Relaxed structures: ScInGaAlN4

The Al and In atoms of ScInGaAlN4 were arranged in different patterns on the sites that they share. All patterns used one cell of 24 atoms with 6 of these sites, and the atoms and the lattice relaxed.

ScInGaAlN4 (P1), P1 order with 67% unlike pairs, relaxed in PBE (VASP):
24
Lattice="5.3316 -3.3619 -0.0178 -0.006 3.3828 5.8801 -5.321 -6.7068 -0.0273" pbc="T T T"
Al -2.62 -5.029 0.937
N 0.784 -8.382 1.031
N 0.566 -5.027 0.989
In 2.719 -5.026 0.991
Al 2.653 -1.659 1.044
N 0.708 -1.651 1.084
N -1.994 -6.695 1.697
Ga -0.004 -6.725 1.858
N -1.916 -3.52 1.901
Ga 0.059 -3.364 1.955
N 3.332 -3.195 2.04
Ga 0.022 0.054 1.971
N 0.481 -6.696 3.765
N 0.725 -3.335 3.804
N 0.582 0.017 3.834
In 2.746 0.009 3.824
In -2.674 -3.346 3.913
Al 2.653 -3.324 3.87
N 3.294 -1.82 4.805
Sc -0.012 -1.659 4.848
Sc 0.089 -4.998 4.898
N -2.153 -1.494 4.938
Sc 0.034 1.669 4.917
N -2.027 -5.043 5.103

ScInGaAlN4 (P1), P1 order with 56% unlike pairs, relaxed in PBE (VASP):
24
Lattice="5.3601 -3.3585 0.0112 0.008 3.3508 5.8338 -5.3602 -6.7172 0.002" pbc="T T T"
In 2.728 -5.053 0.981
N 0.553 -5.042 1.036
N 0.524 -1.717 1.039
In 2.703 -1.632 0.978
N 0.734 -8.383 1.075
Al -2.678 -5.066 1.058
Ga 0.024 -6.707 1.989
N -1.993 -6.576 2.034
N -2.045 -3.503 2.018
Ga -0.065 -3.398 1.964
N 3.511 -3.341 1.975
Ga 0.097 0.007 1.97
N 0.784 -6.694 3.806
N 0.533 -3.373 3.83
N 0.773 -0.03 3.814
Al 2.691 0.055 3.83
Al -2.668 -3.409 3.865
In 2.687 -3.376 3.933
N -2.107 -5.041 4.701
N 3.37 -1.482 4.747
Sc 0.108 1.692 4.798
Sc 0.04 -5.076 4.874
Sc -0.022 -1.68 4.86
N -2.145 -1.872 5
